Relaxed structures: MnTe

In MnTe, the spins of the Mn atoms were started parallel, alternating in sign from one plane of Mn to the next, or absent. The atoms, the lattice and the sizes of the moments relaxed in each state.

MnTe (Fm-3m), spins ferromagnetic, relaxed in PBEsol:
{"group": "Fm-3m", "cell": {"a": 5.589}, "sites": [["Mn", "4a", 0, 0, 0], ["Te", "4b", 0, 0, 0.5]]}

MnTe (started in Fm-3m), spins alternating (001) planes, relaxed in PBEsol:
{"group": "I4/mmm", "cell": {"a": 3.98, "c": 5.6}, "sites": [["Mn", "2a", 0, 0, 0], ["Te", "2b", 0, 0, 0.5]]}

MnTe (started in Fm-3m), spins alternating (111) planes, relaxed in PBEsol:
{"group": "R-3m", "cell": {"a": 3.984, "c": 9.885}, "sites": [["Mn", "3a", 0, 0, 0], ["Te", "3b", 0, 0, 0.5]]}

MnTe (Fm-3m), no spin, relaxed in PBEsol:
{"group": "Fm-3m", "cell": {"a": 5.216}, "sites": [["Mn", "4a", 0, 0, 0], ["Te", "4b", 0, 0, 0.5]]}
